TiW2O8 (P-3m1)

This crystal was modelled from HfW2O8 (P-3m1) by replacing Hf by Ti.

Structure relaxed by HSE06+D3 in the program VASP. Relaxed separately: r2SCAN+D3(BJ) (our DFT code) and the machine-learned potential PET-OMat-S+D3(BJ).

Computing times, on virtual CPUs of a shared AMD EPYC server
Method | k-points | One run
HSE06+D3 (VASP) | 2×2×2 | not given
r2SCAN+D3(BJ) (our DFT code) | 5×5×4 | 26 s on 1 CPU
r2SCAN+rVV10 (our DFT code) | 5×5×4 | 14 s on 1 CPU
HISS (our DFT code) | 3×3×2 | 38 s on 1 CPU
HSE06+BSE (VASP) | 5×5×4 | not given
PET-OMat-S+D3(BJ) | n/a | under 1 s on 1 CPU
One run is the wall time to compute the 11-atom cell from scratch, at fixed geometry with those k-points, plus any analysis of its bands, orbitals and charges, which differs between methods. Semilocal runs correct the energies, forces and stresses of HSE06+D3 (VASP) for a coarse k-mesh, and a single run's time leaves them out. The time of a method with +BSE in its name includes its semilocal bands and screening, but not the run whose gap it borrows.

A machine-learned potential finds that this structure, once disturbed, distorts and gains at least 42 meV per atom. Spin-orbit coupling is left out of the properties listed below, though the crystal holds W. HSE06+D3 (VASP): In tests on layered crystals, this functional mostly had a layer's own lattice within 1%, but put the layers 2 to 3% too far apart. The HSE06+D3 k-mesh is coarse, which can put its gap about 0.1 eV off.

The crystal is trigonal (P-3m1). Its primitive cell in JSON:
{"lattice_angstrom": [[5.6481, 0.0, 0.0], [-2.8241, 4.8914, 0.0], [0.0, 0.0, 6.1696]], "species": ["O", "O", "O", "O", "O", "O", "O", "O", "Ti", "W", "W"], "fractional": [[0.3333, 0.6667, 0.558], [0.6667, 0.3333, 0.442], [0.161, 0.839, 0.1806], [0.839, 0.161, 0.8194], [0.161, 0.322, 0.1806], [0.839, 0.678, 0.8194], [0.678, 0.839, 0.1806], [0.322, 0.161, 0.8194], [0.0, 0.0, 0.0], [0.3333, 0.6667, 0.279], [0.6667, 0.3333, 0.721]]}

Property | Method and value
Band gap (eV) | HSE06+D3 gives 3.96, r2SCAN+D3(BJ) gives 2.90
Formation energy (eV/atom) | r2SCAN+D3(BJ) gives −2.510
Volume per atom (Å³) | HSE06+D3 gives 15.50, r2SCAN+D3(BJ) gives 14.97, PET-OMat-S+D3(BJ) gives 15.97
Harmonic-mean electron mass (m_e) | r2SCAN+D3(BJ) gives 0.893

In HSE06+D3 the gap is indirect; the valence edge is mainly O p; the conduction edge is mainly Ti d and W d. Excitons were added by the Bethe-Salpeter equation (HSE06+BSE, in VASP), on r2SCAN bands moved rigidly to the gap of HSE06+D3. In tests, such excitons' binding energies lay 10 to 90% above those of published calculations. The ions are held still. In a polar crystal their screening weakens the real binding, at times severalfold if it is well under 1 eV. The equation's k-mesh and limited bands can put its refractive index 5% off, or 10% near the absorption edge. HSE06's gap is often 1 to 3 eV too narrow in a wide-gap crystal, and about 1 eV in a thin film, which puts the excitons too low by as much, and an index up to 15% too high. In HSE06+BSE, the lowest direct exciton's binding energy is 0.88 eV, the lowest bright exciton's energy is 3.42 eV and the mean refractive index at 589 nm is 2.24. The binding energy counts from the smallest direct gap, and that exciton is dark or weak.

At 0 K, HSE06+D3 finds no imaginary vibration at the zone centre, though rVV10 in our DFT code finds it unstable against strain.